Relaxed structures from a DFT study of B on O's site in Y3Al5O12 (Ia-3d)

They can include metastable forms and reference structures, such as a clean host or a free molecule. Learned potentials proposed many of the starting structures, and made any amorphous part.

A periodic cell (Al20BO47Y12, charge +3), relaxed in r2SCAN:
80
Lattice="6.0052 6.0052 -6.0052 6.0052 6.0052 6.0052 6.0052 -6.0052 -6.0052" pbc="T T T"
O 11.594 0.586 -10.261
Al 10.462 -0.025 -9.063
Al 9.015 2.975 -8.969
Al 8.99 -2.979 -8.894
O 13.255 2.335 -8.584
O 9.384 1.174 -8.333
Al 12.105 2.982 -7.435
O 8.362 3.351 -7.208
O 7.755 -0.378 -6.583
O 6.605 -4.224 -6.355
O 12.596 4.259 -6.33
Al 8.962 -1.496 -5.97
Al 6.002 -0.049 -5.981
O 11.883 1.706 -6.031
Al 8.98 4.517 -6.043
Y 14.982 4.538 -6.015
Y 8.818 1.517 -5.928
O 6.576 1.786 -5.626
O 10.194 -0.315 -5.389
O 7.76 5.634 -5.437
O 13.779 6.382 -5.387
B 13.185 1.238 -5.187
O 14.139 2.352 -4.922
O 8.378 -2.629 -4.767
O 9.569 3.395 -4.791
Y 5.991 -3.025 -4.462
Al 5.966 3.028 -4.525
Y 11.79 3.345 -4.392
O 6.353 -0.649 -4.184
O 11.596 5.512 -4.191
O 15.318 4.741 -3.652
O 8.597 1.214 -3.594
O 9.343 7.228 -3.611
O 4.713 2.428 -3.425
O 7.195 3.596 -3.386
O 13.221 8.394 -3.378
Y 7.485 5.957 -3.172
Al 9 -3.004 -3.019
Y 4.49 -0.03 -2.966
Al 7.471 -0.012 -2.99
Y 10.431 -0.01 -2.965
Al 8.953 2.993 -2.961
Y 13.489 6.055 -2.968
Al 10.464 6.057 -2.948
O 10.771 2.377 -2.633
O 13.188 3.617 -2.639
O 4.8 -2.5 -2.508
O 8.616 -1.217 -2.378
O 2.637 1.252 -2.394
O 9.33 4.822 -2.355
O 5.642 5.408 -1.858
O 6.352 0.625 -1.788
O 11.607 6.627 -1.744
Y 6.004 2.931 -1.536
Al 11.996 2.971 -1.476
Y 12.025 9.048 -1.526
O 8.382 2.637 -1.19
O 3.612 3.417 -1.183
O 9.662 8.678 -1.223
O 4.205 -0.365 -0.603
O 10.182 0.359 -0.63
O 11.383 4.184 -0.352
O 7.794 6.418 -0.256
Al 5.814 5.766 -0.139
Al 9.253 7.488 -0.07
Al 11.983 0.022 -0.047
Al 5.989 0.053 -0.008
Y 2.989 1.506 0.005
Al 8.991 1.498 0.018
Y 9.041 4.444 0.059
O 5.374 1.795 0.349
O 11.394 10.245 0.326
O 6.551 4.206 0.357
O 10.277 6.319 0.634
O 9.613 2.609 1.252
Al 5.982 2.973 1.502
O 8.655 4.777 2.41
O 4.774 3.626 2.613
Al 7.528 6.068 2.91
O 6.347 5.486 4.098

A periodic cell (Al20BO47Y12, charge -2, atomic moments summing to 0.7 μB), relaxed in r2SCAN:
80
Lattice="6.0052 6.0052 -6.0052 6.0052 6.0052 6.0052 6.0052 -6.0052 -6.0052" pbc="T T T"
O 11.642 0.62 -10.242
Al 9.021 -2.976 -8.971
Al 10.504 0.035 -9.028
Al 9.016 2.988 -8.988
O 13.213 2.417 -8.688
O 9.354 1.226 -8.437
Al 12.015 3.037 -7.556
O 8.401 3.337 -7.193
O 7.758 -0.359 -6.615
O 11.259 1.829 -6.571
O 6.617 -4.223 -6.39
O 12.637 4.207 -6.395
Al 11.962 0.071 -6.145
Al 8.964 -1.503 -6.017
Y 9.011 1.492 -6.001
Al 9.022 4.483 -6.006
Y 15.042 4.492 -6.036
Al 12.029 5.99 -6.002
O 6.571 1.779 -5.624
O 10.184 -0.387 -5.459
O 7.814 5.633 -5.418
O 13.805 6.379 -5.413
O 8.389 -2.639 -4.799
O 9.61 3.358 -4.788
O 14.518 2.802 -4.731
Y 6.005 -3.003 -4.535
Al 5.986 2.992 -4.492
Y 11.999 2.977 -4.524
B 12.687 0.745 -4.383
O 6.395 -0.585 -4.227
O 11.652 5.449 -4.21
O 8.658 1.216 -3.619
O 15.384 4.829 -3.569
O 9.38 7.217 -3.616
O 7.227 3.589 -3.385
O 13.207 8.404 -3.362
O 4.808 2.402 -3.336
Y 10.637 0.044 -3.074
Y 7.522 5.973 -3.053
Y 4.52 -0.005 -3.008
Al 7.55 -0.008 -3.007
Al 9.024 2.999 -2.997
Al 10.5 6.006 -2.99
Y 13.514 5.994 -3.001
Al 8.995 8.991 -2.96
O 4.822 -2.375 -2.691
O 10.768 2.418 -2.603
O 13.227 3.633 -2.599
O 8.652 -1.23 -2.405
O 9.4 4.759 -2.444
O 2.767 1.21 -2.239
O 6.4 0.589 -1.792
O 5.612 5.376 -1.843
O 11.626 6.609 -1.777
Y 6.017 2.997 -1.5
Al 12.002 3.002 -1.507
Y 11.966 8.988 -1.485
O 8.388 2.639 -1.215
O 3.613 3.39 -1.199
O 9.509 8.586 -1.155
O 7.831 6.309 -0.916
O 4.253 -0.412 -0.579
O 10.244 0.384 -0.603
O 11.391 4.22 -0.363
Y 3.048 1.503 0.02
Al 9.017 1.503 -0.017
Al 11.959 6.012 0.001
Y 8.922 4.542 0.055
Al 8.723 7.429 0.175
O 6.603 4.178 0.328
O 5.406 1.78 0.361
O 11.399 10.221 0.4
O 10.152 6.365 0.642
O 9.593 2.631 1.209
Al 6.001 3.008 1.5
O 8.707 4.729 2.532
O 4.78 3.571 2.645
Al 7.606 5.999 3.147
O 6.408 5.319 4.297
Al 6.006 6.001 6.001

A periodic cell (Al20BO47Y12, charge +5), relaxed in HSE06:
80
Lattice="6.0052 6.0052 -6.0052 6.0052 6.0052 6.0052 6.0052 -6.0052 -6.0052" pbc="T T T"
Al 11.887 -0.094 -11.886
O 11.639 0.666 -10.26
Al 10.475 0.071 -9.076
Al 14.957 2.991 -9.011
O 13.209 2.363 -8.666
O 9.364 1.263 -8.375
Al 12.011 2.969 -7.523
O 8.303 3.671 -7.231
O 6.675 -4.231 -6.595
O 7.812 -0.333 -6.597
O 12.582 4.255 -6.45
Al 11.943 -0.056 -6.257
O 11.473 1.769 -6.28
Y 14.954 4.518 -6.071
Al 9 -1.49 -6.024
Y 9.006 1.497 -6.019
Al 9.046 4.55 -5.831
O 6.61 1.782 -5.641
O 13.76 6.402 -5.476
O 10.264 -0.343 -5.405
O 7.758 5.682 -5.404
O 8.384 -2.619 -4.806
O 14.316 2.639 -4.769
O 9.621 3.327 -4.727
Al 5.903 2.983 -4.55
Y 12.03 3.211 -4.576
Y 5.993 -2.979 -4.502
O 11.577 5.437 -4.316
O 6.361 -0.594 -4.238
O 15.378 4.89 -3.724
O 8.696 1.234 -3.57
O 9.372 7.221 -3.611
O 4.661 2.398 -3.406
O 7.083 3.634 -3.424
O 13.22 8.464 -3.353
Y 4.544 0.086 -3.179
Y 10.423 -0.143 -3.05
Al 8.73 3.047 -3.068
Al 14.998 3.207 -3.084
Y 13.501 6.118 -3.109
Al 7.485 0.028 -3.017
Al 10.489 5.985 -3.035
Y 7.498 6.05 -3.022
O 4.806 -2.475 -2.671
O 11.763 1.799 -2.736
O 13.244 3.858 -2.702
O 9.384 4.719 -2.475
O 8.6 -1.209 -2.421
O 6.316 0.671 -1.859
B 12.794 1.087 -1.923
O 5.579 5.389 -1.901
O 11.638 6.568 -1.826
Y 5.92 3.008 -1.525
Al 12.139 3.211 -1.544
Y 11.832 8.789 -1.51
O 8.41 2.653 -1.288
O 3.534 3.356 -1.269
O 9.542 8.62 -1.222
O 4.108 -0.349 -0.717
O 10.221 0.353 -0.651
O 7.731 6.357 -0.597
O 11.388 4.218 -0.386
Al 5.997 0.052 -0.091
Al 8.991 1.494 -0.088
Y 8.98 4.506 -0.021
Al 12.027 6 -0.022
Al 8.932 7.505 0.014
Y 3.088 1.543 0.097
O 5.382 1.828 0.35
O 11.355 10.179 0.279
O 6.554 4.282 0.356
O 10.202 6.388 0.553
O 9.625 2.593 1.13
Al 6.005 3.044 1.492
O 8.75 4.722 2.366
O 4.78 3.629 2.651
Al 9.093 2.926 2.858
O 8.198 7.028 3.729
Al 8.038 5.191 3.844
O 6.375 5.656 4.214

A periodic cell (Al20BO47Y12, charge +4, net moment 1 μB), relaxed in HSE06:
80
Lattice="6.0052 6.0052 -6.0052 6.0052 6.0052 6.0052 6.0052 -6.0052 -6.0052" pbc="T T T"
O 11.621 0.682 -10.289
Al 10.477 0.081 -9.088
O 13.205 2.371 -8.665
O 9.365 1.263 -8.385
Al 12.009 2.984 -7.518
O 8.344 3.653 -7.197
O 7.81 -0.299 -6.609
O 12.59 4.251 -6.429
O 11.433 1.782 -6.299
Al 11.928 -0.037 -6.249
Y 14.938 4.524 -6.065
Al 8.974 -1.484 -6.046
Al 6.018 0 -6.017
Y 9.007 1.522 -6.001
Al 17.892 5.94 -5.923
Al 9.052 4.575 -5.809
O 6.606 1.798 -5.637
O 13.765 6.41 -5.463
O 10.245 -0.346 -5.42
O 7.761 5.713 -5.403
O 8.361 -2.623 -4.83
O 14.342 2.659 -4.751
O 9.615 3.356 -4.715
Y 6.004 -2.962 -4.534
Al 5.924 3 -4.531
Y 11.998 3.197 -4.534
O 11.588 5.463 -4.279
O 6.372 -0.565 -4.228
O 15.364 4.9 -3.707
O 8.721 1.241 -3.555
O 9.376 7.243 -3.626
O 4.675 2.412 -3.39
O 7.124 3.625 -3.415
O 13.222 8.476 -3.338
Y 4.542 0.093 -3.157
Y 10.451 -0.158 -3.073
Al 14.989 3.226 -3.071
Y 13.483 6.084 -3.059
Al 8.944 -3.011 -3.012
Al 7.501 0.044 -3.008
O 12.005 1.512 -3.033
Al 8.824 3.078 -3.015
Al 10.474 6.001 -3.015
Y 7.485 6.078 -3.031
O 4.816 -2.468 -2.686
O 13.226 3.798 -2.655
O 8.591 -1.221 -2.428
O 9.283 4.834 -2.424
O 2.282 0.915 -2.188
B 12.843 1.016 -2.005
O 5.583 5.407 -1.906
O 6.327 0.67 -1.847
O 11.618 6.592 -1.805
Al 11.881 3.179 -1.663
Y 5.952 3.018 -1.524
Y 11.822 8.815 -1.494
O 8.361 2.678 -1.257
O 3.544 3.365 -1.27
O 9.538 8.624 -1.215
O 4.165 -0.357 -0.653
O 10.201 0.351 -0.692
O 12.562 1.737 -0.72
O 7.708 6.389 -0.555
O 11.406 4.241 -0.346
Al 5.998 0.049 -0.067
Al 8.986 1.497 -0.102
Y 8.978 4.527 -0.016
Al 8.928 7.521 0.036
Y 3.098 1.547 0.072
O 5.39 1.837 0.347
O 11.351 10.197 0.307
O 6.542 4.299 0.371
O 10.194 6.404 0.578
O 9.636 2.586 1.112
Al 6.006 3.043 1.496
O 8.762 4.692 2.357
O 4.768 3.614 2.644
Al 9.115 2.901 2.831
Al 8.036 5.113 3.839
O 6.39 5.548 4.229

A periodic cell (Al20BO47Y12, charge +3), relaxed in HSE06:
80
Lattice="6.0052 6.0052 -6.0052 6.0052 6.0052 6.0052 6.0052 -6.0052 -6.0052" pbc="T T T"
O 11.625 0.615 -10.259
Al 10.507 -0.004 -9.059
Al 9.006 -2.949 -8.982
Al 9.026 2.884 -9
Al 14.968 2.974 -8.968
O 13.175 2.343 -8.616
O 9.41 1.191 -8.373
Al 11.975 3.046 -7.524
O 8.416 3.416 -7.275
O 7.799 -0.33 -6.592
O 6.616 -4.222 -6.381
O 12.584 4.26 -6.403
O 11.422 1.84 -6.318
Al 11.764 0.089 -6.222
Al 8.979 -1.483 -5.986
Al 6.043 0.031 -5.994
Y 8.938 1.55 -5.968
Al 9.017 4.535 -6.041
Y 14.984 4.503 -5.998
O 6.628 1.816 -5.63
O 10.217 -0.322 -5.4
O 7.781 5.647 -5.439
O 13.778 6.378 -5.392
O 8.389 -2.619 -4.77
O 9.59 3.411 -4.797
O 14.348 2.648 -4.724
Y 6.04 -3 -4.508
Al 5.986 3.016 -4.506
Y 11.964 3.203 -4.502
O 6.363 -0.601 -4.208
O 11.632 5.447 -4.218
O 8.642 1.203 -3.608
O 15.374 4.803 -3.617
O 9.349 7.216 -3.627
O 4.787 2.412 -3.356
O 7.217 3.609 -3.384
O 13.24 8.405 -3.346
Y 7.518 5.942 -3.218
Y 10.455 -0.054 -2.976
Y 4.517 0.037 -3.008
Al 7.492 0.002 -2.998
Al 8.997 2.977 -3.03
Y 13.512 6.008 -2.977
Al 10.51 6.052 -2.994
O 4.732 -2.359 -2.668
O 10.844 2.354 -2.688
O 13.219 3.651 -2.634
O 8.622 -1.219 -2.385
O 9.375 4.817 -2.396
O 2.661 1.257 -2.329
O 6.356 0.65 -1.809
O 5.697 5.419 -1.85
O 11.645 6.632 -1.781
Y 6.009 2.984 -1.529
Al 12.042 2.975 -1.523
Y 11.992 9.002 -1.472
O 8.399 2.65 -1.225
O 3.632 3.425 -1.196
O 9.513 8.572 -1.169
O 4.219 -0.325 -0.617
O 10.179 0.369 -0.619
O 11.466 4.21 -0.392
Y 9.289 4.438 -0.16
Al 6.005 0.043 -0.018
Al 11.954 0.015 -0.006
Y 3.021 1.542 0.009
Al 8.973 1.497 0.002
O 7.707 6.224 -0.024
Al 9.015 7.515 0.143
O 5.423 1.849 0.353
O 11.37 10.219 0.366
O 6.599 4.326 0.582
O 10.267 6.375 0.602
O 9.597 2.659 1.203
B 7.304 5.434 1.241
Al 5.965 2.955 1.584
O 8.415 4.994 2.128
O 4.756 3.579 2.694
Al 7.444 6.152 3.19
O 6.31 5.416 4.25

A periodic cell (Al20BO47Y12, charge +2, net moment 1 μB), relaxed in HSE06:
80
Lattice="6.0052 6.0052 -6.0052 6.0052 6.0052 6.0052 6.0052 -6.0052 -6.0052" pbc="T T T"
O 11.603 0.585 -10.287
Al 10.479 -0.027 -9.079
Al 9.032 2.957 -8.996
O 13.238 2.318 -8.612
O 9.361 1.167 -8.425
Al 12.027 2.965 -7.498
O 8.397 3.344 -7.212
O 7.801 -0.369 -6.602
O 6.601 -4.229 -6.385
O 11.322 1.794 -6.355
O 12.642 4.196 -6.364
Al 11.83 -0.028 -6.165
Al 8.991 -1.498 -5.972
Al 6.027 -0.038 -6.008
Y 8.941 1.514 -5.975
Al 8.998 4.505 -6.032
Y 14.997 4.53 -6.023
O 6.593 1.784 -5.646
O 7.78 5.644 -5.455
O 10.218 -0.345 -5.356
O 13.797 6.357 -5.398
O 8.393 -2.646 -4.783
O 9.546 3.413 -4.754
O 14.269 2.356 -4.738
Y 6.01 -3.013 -4.512
Al 5.985 3.006 -4.529
Y 11.805 3.189 -4.505
O 6.384 -0.626 -4.212
O 11.61 5.439 -4.199
O 15.351 4.727 -3.66
O 8.629 1.212 -3.594
O 9.36 7.207 -3.616
O 4.757 2.405 -3.405
O 7.194 3.604 -3.384
O 13.222 8.407 -3.394
Y 7.489 5.959 -3.212
Y 4.546 -0.047 -2.971
Al 7.501 -0.008 -3.003
Y 10.466 -0.024 -2.984
Al 8.96 2.998 -2.965
Al 10.482 6.021 -2.96
Y 13.496 6.001 -2.999
Al 8.994 8.991 -3.016
Al 2.999 2.99 -2.91
O 13.205 3.584 -2.667
O 4.823 -2.443 -2.632
O 10.77 2.384 -2.647
O 8.642 -1.219 -2.398
O 2.732 1.205 -2.261
O 9.298 4.854 -2.314
O 5.672 5.433 -1.868
O 6.379 0.608 -1.788
O 11.641 6.616 -1.778
Y 6.001 2.983 -1.521
Al 12.005 2.978 -1.512
Y 12.041 9.004 -1.528
O 8.37 2.651 -1.188
O 3.633 3.42 -1.191
O 9.627 8.658 -1.204
O 4.245 -0.401 -0.585
O 10.179 0.348 -0.647
O 11.41 4.191 -0.374
Al 11.986 0.016 -0.056
O 7.675 6.528 -0.11
Al 6.012 0.02 -0.004
Y 3.042 1.508 0.007
Al 8.99 1.496 -0.004
Al 9.204 7.498 -0.029
Y 8.993 4.465 0.086
O 5.41 1.803 0.35
O 11.406 10.225 0.32
O 6.54 4.282 0.361
O 10.263 6.306 0.591
O 9.617 2.618 1.203
B 7.414 7.098 1.278
Al 5.992 3.017 1.494
O 8.707 4.729 2.465
O 4.776 3.605 2.637
Al 7.632 5.999 3.06
O 6.354 5.444 4.126

A periodic cell (Al20BO47Y12, charge +1), relaxed in HSE06:
80
Lattice="6.0052 6.0052 -6.0052 6.0052 6.0052 6.0052 6.0052 -6.0052 -6.0052" pbc="T T T"
Al 12 -0.008 -11.992
O 11.661 0.618 -10.249
Al 10.507 0.013 -9.075
Al 9.011 2.997 -9.005
O 13.196 2.428 -8.615
O 9.406 1.212 -8.405
Al 12.018 3.203 -7.564
O 8.425 3.339 -7.2
O 7.893 -0.363 -6.522
Al 12.255 0.486 -6.503
O 6.62 -4.22 -6.364
O 11.364 2.007 -6.444
O 12.625 4.32 -6.366
Al 6.037 -0.013 -5.966
Y 9.019 1.511 -5.961
Al 9.016 4.499 -6.021
Y 14.993 4.516 -5.961
Al 9.081 -1.525 -5.914
O 6.62 1.781 -5.6
O 7.801 5.618 -5.407
O 13.785 6.406 -5.361
O 10.348 -0.451 -5.161
O 8.414 -2.674 -4.763
O 14.319 2.604 -4.811
O 9.606 3.382 -4.775
Y 6.014 -3.006 -4.51
Al 5.984 2.979 -4.466
Y 11.95 3.19 -4.502
O 6.36 -0.607 -4.199
O 11.644 5.432 -4.2
O 8.635 1.211 -3.589
O 15.368 4.783 -3.607
O 9.365 7.179 -3.585
O 4.747 2.396 -3.34
O 7.204 3.581 -3.335
O 13.219 8.367 -3.306
Y 7.565 5.909 -3.149
Y 4.438 0.02 -3.013
Al 7.476 0.018 -2.989
Al 9.009 2.966 -2.984
Al 14.957 2.978 -3.006
Al 10.519 5.998 -2.955
Y 13.533 6.024 -2.959
Al 8.986 8.973 -2.961
Y 10.447 -0.071 -2.856
O 4.776 -2.318 -2.68
O 10.861 2.311 -2.678
O 13.203 3.649 -2.64
O 8.586 -1.218 -2.362
O 9.429 4.721 -2.413
O 5.679 5.475 -1.86
O 6.344 0.658 -1.79
O 11.664 6.581 -1.742
Y 5.972 3.012 -1.466
Al 12.025 2.975 -1.506
Y 12.007 9.007 -1.44
O 8.4 2.651 -1.181
O 3.603 3.366 -1.192
O 9.639 8.692 -1.165
O 7.988 6.425 -0.849
O 4.203 -0.351 -0.611
O 10.198 0.36 -0.557
O 11.42 4.202 -0.37
Al 6.002 0.061 -0.001
Y 2.965 1.491 -0.015
Al 8.994 1.51 0.031
Y 9.063 4.5 0
Al 9.071 7.533 0.002
O 5.37 1.789 0.382
O 11.395 10.212 0.43
O 6.533 4.182 0.522
O 10.229 6.37 0.632
O 9.625 2.639 1.22
B 5.971 5.485 1.161
Al 5.957 2.906 1.604
O 8.627 4.758 2.375
O 4.747 3.499 2.722
Al 7.362 5.855 2.939
O 8.492 7.177 3.515
O 6.352 5.368 4.31

A periodic cell (Al20BO47Y12, net moment 1 μB), relaxed in HSE06:
80
Lattice="6.0052 6.0052 -6.0052 6.0052 6.0052 6.0052 6.0052 -6.0052 -6.0052" pbc="T T T"
O 11.628 0.587 -10.24
Al 10.476 -0.052 -9.065
Al 9.033 2.975 -9.012
O 13.242 2.428 -8.667
O 9.352 1.168 -8.467
Al 12.034 3.046 -7.546
O 8.413 3.345 -7.216
O 7.8 -0.359 -6.616
O 11.273 1.88 -6.502
O 6.607 -4.232 -6.388
O 12.686 4.229 -6.384
Al 11.978 0.099 -6.093
Y 15.045 4.56 -6.055
Al 9.01 -1.482 -5.991
Y 8.992 1.502 -6.012
Al 9.001 4.501 -6.018
Al 6.006 5.999 -5.997
O 6.587 1.784 -5.635
O 10.232 -0.344 -5.398
O 7.811 5.648 -5.406
O 13.813 6.385 -5.41
O 8.42 -2.626 -4.792
O 9.549 3.378 -4.782
O 14.046 2.153 -4.67
Y 11.813 3.159 -4.558
Y 6.017 -3.004 -4.534
Al 5.969 2.988 -4.505
B 12.91 0.999 -4.322
O 6.408 -0.599 -4.226
O 11.637 5.465 -4.214
O 15.334 4.706 -3.676
O 8.671 1.218 -3.62
O 9.375 7.237 -3.574
O 4.725 2.393 -3.404
O 7.177 3.59 -3.364
O 13.224 8.403 -3.369
Y 10.643 0.08 -3.082
Al 9.011 -2.975 -3
Y 4.55 -0.029 -3.006
Al 7.553 0.005 -3.014
Al 8.972 3.001 -2.988
Y 7.498 5.995 -3.03
Al 10.495 6.018 -2.98
Y 13.499 5.993 -3.001
Al 2.957 2.939 -2.907
O 4.83 -2.39 -2.686
O 13.213 3.615 -2.651
O 10.75 2.422 -2.628
O 8.709 -1.184 -2.409
O 9.369 4.782 -2.425
O 2.791 1.17 -2.183
O 6.398 0.608 -1.806
O 5.598 5.398 -1.824
O 11.638 6.61 -1.78
Y 5.977 3.031 -1.502
Al 12.01 2.977 -1.527
Y 12.015 9.001 -1.495
O 8.374 2.649 -1.208
O 3.612 3.402 -1.195
O 9.565 8.658 -1.121
O 7.805 6.332 -0.78
O 4.27 -0.425 -0.566
O 10.218 0.374 -0.621
O 11.422 4.202 -0.381
Al 6.034 0.027 -0.016
Al 9.011 1.516 -0.017
Y 8.959 4.496 0.032
Al 12.005 5.989 -0.006
Al 8.956 7.423 -0.033
Y 3.061 1.502 0.054
O 5.411 1.804 0.355
O 6.597 4.23 0.354
O 11.384 10.219 0.382
O 10.198 6.337 0.592
O 9.618 2.636 1.195
Al 6.018 3.017 1.502
O 8.713 4.746 2.492
O 4.803 3.593 2.651
Al 7.632 5.954 3.226
O 6.374 5.314 4.283

A periodic cell (Al20BO47Y12, charge -1, net moment 2 μB), relaxed in HSE06:
80
Lattice="6.0052 6.0052 -6.0052 6.0052 6.0052 6.0052 6.0052 -6.0052 -6.0052" pbc="T T T"
O 11.635 0.625 -10.223
Al 10.485 0.014 -9.031
Al 9.009 3.002 -8.998
O 13.22 2.426 -8.672
O 9.34 1.216 -8.442
Al 12.009 3.048 -7.551
O 8.413 3.354 -7.196
O 7.753 -0.358 -6.639
O 11.275 1.856 -6.524
O 6.603 -4.226 -6.386
O 12.629 4.223 -6.384
Al 11.915 0.066 -6.114
Al 8.953 -1.503 -6.038
Y 8.994 1.494 -5.995
Al 9.005 4.498 -5.989
Y 15.017 4.505 -6.005
Al 5.994 5.993 -5.97
O 6.58 1.791 -5.638
O 10.153 -0.376 -5.472
O 7.808 5.645 -5.374
O 13.795 6.378 -5.402
O 8.384 -2.634 -4.81
O 14.454 2.674 -4.791
O 9.592 3.367 -4.778
Y 5.998 -2.995 -4.532
Al 5.987 2.992 -4.491
Y 11.946 3.029 -4.538
B 12.507 0.687 -4.251
O 6.38 -0.588 -4.23
O 11.635 5.436 -4.212
O 8.641 1.215 -3.608
O 15.358 4.804 -3.603
O 9.37 7.232 -3.603
O 4.788 2.389 -3.357
O 7.205 3.599 -3.365
O 13.202 8.422 -3.361
Al 9.001 -2.986 -3.005
Y 4.514 -0.006 -3.008
Al 7.516 0.001 -3.008
Y 10.554 0.022 -2.994
Al 8.996 3.006 -2.991
Al 15 2.992 -2.995
Y 7.506 6.015 -3.007
Al 10.492 6.013 -2.996
Y 13.492 6.004 -3
O 4.811 -2.371 -2.689
O 10.755 2.431 -2.617
O 13.214 3.612 -2.647
O 8.638 -1.211 -2.4
O 9.36 4.796 -2.41
O 2.746 1.195 -2.254
O 6.376 0.602 -1.792
O 5.615 5.401 -1.833
O 11.621 6.614 -1.787
Y 5.992 3.004 -1.503
Al 12.005 2.991 -1.521
Y 11.985 9.011 -1.487
O 8.384 2.641 -1.21
O 3.596 3.381 -1.218
O 9.6 8.648 -1.209
O 7.805 6.39 -0.74
O 4.234 -0.397 -0.575
O 10.217 0.375 -0.586
O 11.401 4.209 -0.374
Al 6.008 0.007 0.001
Y 3.033 1.504 0.019
Al 8.999 1.511 -0.004
Y 8.934 4.524 0.026
Al 11.983 6.002 -0.012
Al 8.962 7.506 0.002
O 6.605 4.2 0.315
O 5.398 1.801 0.365
O 11.369 10.216 0.42
O 10.183 6.36 0.603
O 9.591 2.648 1.205
Al 6.003 3.035 1.497
O 8.684 4.767 2.49
O 4.782 3.611 2.634
Al 7.574 5.964 3.226
O 6.385 5.295 4.356

A periodic cell (Al20BO47Y12, charge -2, net moment 1 μB), relaxed in HSE06:
80
Lattice="6.0052 6.0052 -6.0052 6.0052 6.0052 6.0052 6.0052 -6.0052 -6.0052" pbc="T T T"
O 11.652 0.619 -10.22
Al 10.506 0.006 -9.023
Al 9.028 2.994 -9.003
O 13.239 2.425 -8.674
O 9.357 1.21 -8.455
Al 12.028 3.04 -7.545
O 8.434 3.335 -7.203
O 7.768 -0.354 -6.645
O 11.286 1.839 -6.549
O 6.622 -4.23 -6.381
O 12.642 4.224 -6.387
Al 8.954 -1.518 -6.056
Al 11.951 0.028 -6.063
Y 9.047 1.484 -5.98
Al 9.01 4.491 -6.002
Y 15.027 4.505 -6.023
Al 6.013 5.986 -5.98
O 6.591 1.788 -5.645
O 10.162 -0.413 -5.5
O 7.822 5.639 -5.375
O 13.812 6.379 -5.411
O 8.391 -2.643 -4.821
O 14.487 2.681 -4.797
O 9.592 3.377 -4.779
Y 6.018 -2.998 -4.534
Al 6 2.985 -4.499
Y 11.937 3.017 -4.51
O 6.404 -0.588 -4.231
B 12.45 0.747 -4.243
O 11.643 5.474 -4.21
O 8.651 1.221 -3.625
O 15.378 4.8 -3.6
O 9.375 7.235 -3.613
O 4.801 2.379 -3.369
O 7.212 3.599 -3.373
O 13.22 8.418 -3.372
Al 9.02 -2.982 -3.008
Y 4.528 -0.017 -3.011
Al 7.55 -0.002 -3.012
Y 10.648 0.068 -3.042
Al 8.998 3.013 -2.99
Y 7.513 6.022 -3
Al 10.496 6.024 -2.995
Y 13.507 6.002 -3.004
O 4.834 -2.379 -2.691
O 10.71 2.506 -2.557
O 13.232 3.635 -2.636
O 8.65 -1.221 -2.399
O 9.356 4.815 -2.409
O 2.758 1.177 -2.285
O 6.394 0.59 -1.797
O 5.634 5.385 -1.827
O 11.631 6.611 -1.786
Y 6.007 2.981 -1.515
Al 12.022 2.982 -1.525
Y 12.008 9.016 -1.497
O 8.381 2.632 -1.212
O 3.599 3.363 -1.232
O 9.614 8.637 -1.209
O 7.832 6.384 -0.755
O 4.244 -0.407 -0.585
O 10.242 0.37 -0.577
O 11.435 4.21 -0.367
Al 6.021 0 0.001
Y 3.037 1.492 -0.001
Al 9.021 1.507 -0.016
Y 8.94 4.522 0.03
Al 12.001 6.002 -0.012
Al 8.971 7.499 0.007
O 6.642 4.14 0.272
O 5.397 1.791 0.357
O 11.384 10.21 0.413
O 10.198 6.355 0.603
O 9.613 2.643 1.195
Al 6.016 3.028 1.485
O 8.713 4.753 2.482
O 4.795 3.581 2.627
Al 8.999 8.985 2.999
Al 7.553 5.968 3.14
O 6.428 5.282 4.357

A periodic cell (Al20BO47Y12, charge -3), relaxed in HSE06:
80
Lattice="6.0052 6.0052 -6.0052 6.0052 6.0052 6.0052 6.0052 -6.0052 -6.0052" pbc="T T T"
O 11.649 0.624 -10.226
Al 9.019 -2.975 -8.966
Al 10.513 0.045 -9.003
Al 9.018 2.992 -8.986
O 13.208 2.412 -8.686
O 9.348 1.234 -8.436
Al 12.016 3.026 -7.544
O 8.401 3.33 -7.189
O 7.751 -0.347 -6.622
O 11.238 1.824 -6.583
O 6.613 -4.216 -6.379
O 12.637 4.211 -6.396
Al 11.962 0.028 -6.095
Y 15.048 4.499 -6.062
Al 8.937 -1.512 -6.029
Y 9.032 1.489 -5.989
Al 9.012 4.484 -6.008
Al 12.031 5.992 -6.001
O 6.557 1.786 -5.634
O 10.156 -0.41 -5.479
O 7.816 5.637 -5.409
O 13.812 6.382 -5.419
O 8.376 -2.649 -4.807
O 9.602 3.364 -4.796
O 14.581 2.864 -4.726
Y 6.01 -2.999 -4.527
Al 5.978 2.993 -4.496
Y 12.011 2.991 -4.512
B 12.667 0.768 -4.392
O 6.396 -0.581 -4.229
O 11.66 5.491 -4.204
O 8.663 1.216 -3.639
O 9.365 7.218 -3.618
O 15.385 4.852 -3.532
O 7.22 3.59 -3.389
O 13.205 8.406 -3.354
O 4.815 2.396 -3.333
Y 10.729 0.069 -3.149
Y 4.525 -0.01 -3.011
Al 7.565 -0.008 -3.017
Al 9.027 3.001 -3.007
Y 7.518 5.974 -3.034
Al 10.497 6.021 -2.991
Y 13.512 6.002 -2.999
Al 8.992 8.991 -2.948
O 4.832 -2.379 -2.688
O 10.753 2.455 -2.598
O 13.231 3.659 -2.589
O 9.395 4.771 -2.459
O 8.659 -1.229 -2.412
O 2.777 1.191 -2.247
O 6.409 0.582 -1.798
O 5.617 5.364 -1.831
O 11.618 6.616 -1.773
Y 6.034 2.966 -1.51
Al 12.006 2.995 -1.517
Y 11.962 9.001 -1.486
O 8.403 2.632 -1.227
O 3.604 3.376 -1.196
O 9.487 8.586 -1.148
O 7.836 6.28 -0.902
O 4.252 -0.418 -0.577
O 10.252 0.386 -0.585
O 11.399 4.217 -0.361
Y 3.041 1.494 0.007
Al 9.026 1.507 -0.02
Al 11.946 6.019 0.003
Y 8.911 4.543 0.066
Al 8.638 7.43 0.246
O 6.63 4.093 0.28
O 5.389 1.772 0.355
O 11.395 10.221 0.398
O 10.13 6.365 0.653
O 9.599 2.633 1.207
Al 6.003 3 1.496
O 8.731 4.728 2.534
O 4.778 3.543 2.645
Al 7.581 5.995 3.094
O 6.415 5.313 4.311
Al 6.008 6.001 6.001
